Relaxed structures: SrH2PbO2Br2

In SrH2PbO2Br2, one O atom in 16 (2-fold site) was replaced by N or F. All runs used one cell of 64 atoms, in which the atoms and the lattice relaxed.

SrH2PbO2Br2 (Cm), relaxed in PBEsol:
{"group": "Cm", "cell": {"a": 11.424, "b": 4.027, "c": 7.404, "beta": 117.66}, "sites": [["Br", "2a", 0.0872, 0.5, 0.3888], ["Br", "2a", 0.235, 0.5, 0.0471], ["H", "2a", 0.0398, 0, 0.5974], ["H", "2a", 0.2948, 0, 0.839], ["O", "2a", 0.3768, 0, 0.8275], ["O", "2a", 0.4714, 0.5, 0.6418], ["Pb", "2a", 0.3484, 0, 0.4935], ["Sr", "2a", 0.0034, 0, 0.9974]]}

SrH2PbO2Br2 (Cm), relaxed in r2SCAN+rVV10:
{"group": "Cm", "cell": {"a": 11.476, "b": 4.052, "c": 7.437, "beta": 118.69}, "sites": [["Br", "2a", 0.0902, 0.5, 0.3933], ["Br", "2a", 0.2312, 0.5, 0.0381], ["H", "2a", 0.0439, 0, 0.612], ["H", "2a", 0.2919, 0, 0.827], ["O", "2a", 0.3749, 0, 0.823], ["O", "2a", 0.4717, 0.5, 0.6444], ["Pb", "2a", 0.3509, 0, 0.4938], ["Sr", "2a", 0.002, 0, 0.0009]]}

N substituting for O (2-fold site) in SrH2PbO2Br2 (Cm), 1 in 16, spin-polarized, relaxed in HSE06:
64
Lattice="3.5412 -8.1805 -6.6995 -3.5412 -8.1805 6.6995 -11.6258 0 -0.078" pbc="T T T"
Br 0.297 -8.181 -6.426
Br -8.407 -10.278 -4.242
Br -2.655 -8.181 -4.16
Br -8.407 -6.083 -4.242
Pb -5.761 -12.279 -3.387
Pb -5.767 -8.181 -3.405
Pb -5.761 -4.082 -3.387
Pb 0.063 -10.222 -3.289
Pb 0.063 -6.139 -3.289
H -9.667 -8.181 -2.861
H -9.78 -12.254 -2.701
H -3.983 -10.223 -2.671
H -3.983 -6.138 -2.671
H -9.78 -4.107 -2.701
O 0.912 -12.248 -2.387
O -4.919 -10.228 -2.446
N 1.001 -8.181 -2.42
O -4.919 -6.134 -2.446
O 0.912 -4.113 -2.387
O -0.786 -14.306 -1.173
H -7.564 -12.32 -1.164
O -6.603 -12.279 -1.217
H -7.584 -8.181 -1.187
O -6.621 -8.181 -1.235
O -6.603 -4.082 -1.217
H -7.564 -4.041 -1.164
O -0.786 -2.055 -1.173
H -1.747 -14.301 -1.104
H -1.782 -10.306 -1.108
O -0.822 -10.234 -1.145
H -1.782 -6.055 -1.108
O -0.822 -6.127 -1.145
H -1.747 -2.06 -1.104
Sr -5.738 -14.316 -0.052
Sr -11.561 -12.274 -0.087
Sr -5.797 -10.225 -0.079
Sr -5.797 -6.136 -0.079
Sr -11.561 -4.087 -0.087
Sr -5.738 -2.045 -0.052
Sr -0.07 -8.181 0.032
Br -9.062 -14.317 0.184
Br -3.273 -12.254 0.248
Br -9.126 -10.185 0.191
Br -9.126 -6.176 0.191
Br -3.273 -4.107 0.248
Br -9.062 -2.044 0.184
Br -3.306 -8.181 0.278
Br -6.191 -12.252 2.527
Br -12.009 -10.22 2.515
Br -6.186 -8.181 2.538
Br -12.009 -6.141 2.515
Br -6.191 -4.109 2.527
Pb -3.512 -10.236 3.348
Pb -9.311 -8.181 3.326
Pb -3.512 -6.125 3.348
H -7.507 -10.216 4.03
H -13.352 -8.181 3.977
H -7.507 -6.145 4.03
O -8.44 -10.218 4.269
O -2.663 -8.181 4.281
O -8.44 -6.143 4.269
O -10.124 -8.181 5.504
H -11.085 -8.181 5.573
Sr -15.112 -8.181 6.582

N substituting for O (2-fold site) in SrH2PbO2Br2 (Cm), 1 in 16, spin-polarized, relaxed in PBEsol:
64
Lattice="3.5156 -8.0276 -6.5578 -3.5156 -8.0276 6.5578 -11.4339 0 -0.0196" pbc="T T T"
Br 0.346 -8.028 -6.262
Br -8.245 -10.07 -4.076
Br -8.245 -5.985 -4.076
Br -2.584 -8.028 -4.016
Pb -5.689 -8.028 -3.348
Pb 0.085 -9.946 -3.234
Pb 0.085 -6.109 -3.234
H -9.564 -11.972 -2.66
H -9.463 -8.028 -2.712
H -9.564 -4.083 -2.66
H -3.856 -10.016 -2.632
H -3.856 -6.039 -2.632
O -4.793 -10.029 -2.351
O -4.793 -6.026 -2.351
O 0.936 -11.974 -2.346
N 1.021 -8.028 -2.277
O 0.936 -4.081 -2.346
O -0.794 -14.031 -1.153
O -6.516 -12.055 -1.158
O -6.559 -8.028 -1.177
O -6.516 -4 -1.158
O -0.794 -2.024 -1.153
H -1.771 -14.024 -1.081
H -7.491 -12.125 -1.101
H -1.831 -10.126 -1.082
O -0.857 -10.034 -1.113
H -7.537 -8.028 -1.127
O -0.857 -6.021 -1.113
H -1.831 -5.93 -1.082
H -7.491 -3.931 -1.101
H -1.771 -2.031 -1.081
Sr -5.629 -14.048 -0.005
Sr -11.376 -12.037 -0.026
Sr -5.709 -10.035 -0.038
Sr -5.709 -6.02 -0.038
Sr -11.376 -4.018 -0.026
Sr -5.629 -2.007 -0.005
Sr -0.055 -8.028 0.054
Br -8.894 -14.029 0.257
Br -3.195 -12.028 0.306
Br -8.954 -10.01 0.286
Br -3.246 -8.028 0.341
Br -8.954 -6.045 0.286
Br -3.195 -4.027 0.306
Br -8.894 -2.026 0.257
Br -6.086 -12.037 2.538
Br -6.09 -8.028 2.542
Br -6.086 -4.018 2.538
Br -11.813 -10.046 2.558
Br -11.813 -6.009 2.558
Pb -9.169 -12.032 3.223
Pb -3.478 -10.063 3.218
Pb -9.186 -8.028 3.246
Pb -3.478 -5.992 3.218
Pb -9.169 -4.023 3.223
H -7.344 -10.018 3.928
H -13.103 -8.028 3.881
H -7.344 -6.037 3.928
O -8.279 -10.026 4.218
O -2.607 -8.028 4.179
O -8.279 -6.029 4.218
O -10.015 -8.028 5.43
H -10.991 -8.028 5.502
Sr -14.888 -8.028 6.489

N substituting for O (2-fold site) in SrH2PbO2Br2 (Cm), 1 in 16, spin-polarized, relaxed in r2SCAN:
64
Lattice="3.5796 -8.1516 -6.6455 -3.5796 -8.1516 6.6455 -11.5748 0 0.0163" pbc="T T T"
Br 0.351 -8.152 -6.378
Br -8.327 -10.228 -4.094
Br -2.596 -8.152 -4.056
Br -8.327 -6.075 -4.094
Pb 0.108 -10.165 -3.268
Pb -5.71 -8.152 -3.336
Pb 0.108 -6.138 -3.268
H -9.578 -8.152 -2.697
H -9.698 -12.201 -2.561
H -3.922 -10.184 -2.569
H -3.922 -6.119 -2.569
H -9.698 -4.103 -2.561
O 0.937 -12.198 -2.355
O -4.863 -10.19 -2.354
N 1.038 -8.152 -2.354
O -4.863 -6.114 -2.354
O 0.937 -4.105 -2.355
O -0.793 -14.256 -1.176
O -6.582 -12.237 -1.165
H -7.573 -8.152 -1.158
O -6.607 -8.152 -1.181
O -6.582 -4.066 -1.165
O -0.793 -2.047 -1.176
H -1.758 -14.257 -1.134
H -7.547 -12.281 -1.135
H -1.797 -10.263 -1.133
O -0.833 -10.195 -1.143
O -0.833 -6.108 -1.143
H -1.797 -6.04 -1.133
H -7.547 -4.023 -1.135
H -1.758 -2.046 -1.134
Sr -5.731 -14.266 0.018
Sr -11.539 -12.23 0.021
Sr -5.79 -10.19 -0.01
Sr -0.076 -8.152 0.047
Sr -5.79 -6.113 -0.01
Sr -11.539 -4.073 0.021
Sr -5.731 -2.037 0.018
Br -9.022 -14.252 0.243
Br -9.022 -2.051 0.243
Br -3.256 -12.216 0.264
Br -9.08 -10.161 0.25
Br -3.29 -8.152 0.284
Br -9.08 -6.142 0.25
Br -3.256 -4.087 0.264
Br -6.168 -12.221 2.585
Br -11.959 -10.19 2.614
Br -6.163 -8.152 2.589
Br -11.959 -6.113 2.614
Br -6.168 -4.082 2.585
Pb -9.276 -12.22 3.323
Pb -3.511 -10.203 3.305
Pb -9.288 -8.152 3.338
Pb -3.511 -6.1 3.305
Pb -9.276 -4.083 3.323
H -7.483 -10.177 4.08
H -13.3 -8.152 4.058
H -7.483 -6.126 4.08
O -8.423 -10.18 4.303
O -2.666 -8.152 4.259
O -8.423 -6.123 4.303
H -11.114 -8.152 5.543
O -10.149 -8.152 5.501
Sr -15.112 -8.152 6.634

N substituting for O (2-fold site) in SrH2PbO2Br2 (Cm), 1 in 16, spin-polarized, relaxed in r2SCAN+rVV10:
64
Lattice="3.587 -8.0957 -6.5533 -3.587 -8.0957 6.5533 -11.4821 0 0.0792" pbc="T T T"
Br 0.389 -8.096 -6.272
Br -8.231 -10.156 -3.948
Br -2.542 -8.096 -3.942
Br -8.231 -6.035 -3.948
Pb -5.645 -8.096 -3.276
Pb 0.128 -10.092 -3.242
Pb 0.128 -6.099 -3.242
H -9.465 -8.096 -2.578
H -9.585 -12.115 -2.454
H -3.855 -10.11 -2.488
H -3.855 -6.081 -2.488
H -9.585 -4.077 -2.454
O 0.955 -12.114 -2.319
O -4.799 -10.119 -2.282
N 1.054 -8.096 -2.307
O -4.799 -6.073 -2.282
O 0.955 -4.078 -2.319
O -0.798 -14.16 -1.163
O -0.798 -2.031 -1.163
H -1.764 -14.162 -1.131
H -7.506 -12.201 -1.099
O -6.541 -12.155 -1.119
H -1.806 -10.193 -1.135
O -0.842 -10.125 -1.134
H -7.537 -8.096 -1.122
O -6.57 -8.096 -1.136
O -0.842 -6.066 -1.134
H -1.806 -5.998 -1.135
H -7.506 -3.991 -1.099
O -6.541 -4.037 -1.119
H -1.764 -2.029 -1.131
Sr -5.756 -10.12 0.036
Sr -5.756 -6.071 0.036
Sr -5.694 -14.169 0.065
Sr -11.459 -12.145 0.095
Sr -0.085 -8.096 0.056
Sr -11.459 -4.046 0.095
Sr -5.694 -2.023 0.065
Br -8.947 -14.153 0.29
Br -3.226 -12.135 0.279
Br -9.002 -10.096 0.295
Br -3.262 -8.096 0.291
Br -9.002 -6.096 0.295
Br -3.226 -4.057 0.279
Br -8.947 -2.038 0.29
Br -6.118 -12.136 2.61
Br -6.118 -8.096 2.606
Br -6.118 -4.055 2.61
Br -11.865 -10.122 2.662
Br -11.865 -6.07 2.662
Pb -3.494 -10.132 3.24
Pb -3.494 -6.06 3.24
Pb -9.213 -12.135 3.291
Pb -9.228 -8.096 3.305
Pb -9.213 -4.056 3.291
H -7.422 -10.106 4.068
H -13.187 -8.096 4.079
H -7.422 -6.086 4.068
O -2.649 -8.096 4.21
O -8.364 -10.109 4.283
O -8.364 -6.082 4.283
H -11.082 -8.096 5.487
O -10.116 -8.096 5.454
Sr -15.035 -8.096 6.622
